Orthorhombic CsRbPdBr5Cl from first principles

CsRbPdBr5Cl was derived from Cs2PdCl6 (Fm-3m) by replacing 50% of the Cs by Rb in an ordered pattern, then replacing 83.3% of the Cl by Br in an ordered pattern.

r2SCAN: meta-GGA DFT (VASP), gave the structure
HSE06: hybrid DFT (Quantum ESPRESSO), at the r2SCAN geometry
PBEsol: plane-wave DFT (GPAW), relaxed for itself
PET-OMAD-S+D3(BJ): machine-learned potential, relaxed for itself

Computing times, on virtual CPUs of a shared AMD EPYC server
Method | k-points | One run
r2SCAN (VASP) | 4×4×4 | not given
PBEsol (GPAW) | 4×4×4 | 2.8 min on 2 CPUs
HSE06 (Quantum ESPRESSO) | 2×2×2 | not given
PET-OMAD-S+D3(BJ) | n/a | under 1 s on 1 CPU
One run is the wall time to compute the 9-atom cell from scratch, at fixed geometry with those k-points, plus any analysis of its bands, orbitals and charges, which differs between methods.

The formation energy's elemental references include the Br2 molecule.

Band gap (eV): r2SCAN gives 0.75, HSE06 gives 1.45, PBEsol gives 0.45
Formation energy (eV/atom): r2SCAN gives −1.314, PBEsol gives −1.184, PET-OMAD-S+D3(BJ) gives −1.288
Volume per atom (Å³): r2SCAN gives 32.64, PBEsol gives 31.08, PET-OMAD-S+D3(BJ) gives 28.37
Bulk modulus (GPa): PET-OMAD-S+D3(BJ) gives 19

In r2SCAN the gap is indirect; the valence edge is mainly Br p; the conduction edge is mainly Pd d and Br p.

At 0 K, PET-OMAD-S+D3(BJ) finds no imaginary vibration in a supercell of 72 atoms.

The crystal is orthorhombic, Imm2 (No. 44), with a = 7.409 Å, b = 7.461 Å, c = 10.630 Å. Its sites are Br 8e (0.238, 0.236, 0.0012), 2a (0, 0, 0.7686); Cl 2a (0, 0, 0.2232); Pd 2a (0, 0, 0.0017); Rb 2b (0, 1/2, 0.2501); Cs 2b (1/2, 0, 0.2516). Pd has 5 Br at 2.48 to 2.49 and 1 Cl at 2.35 Å.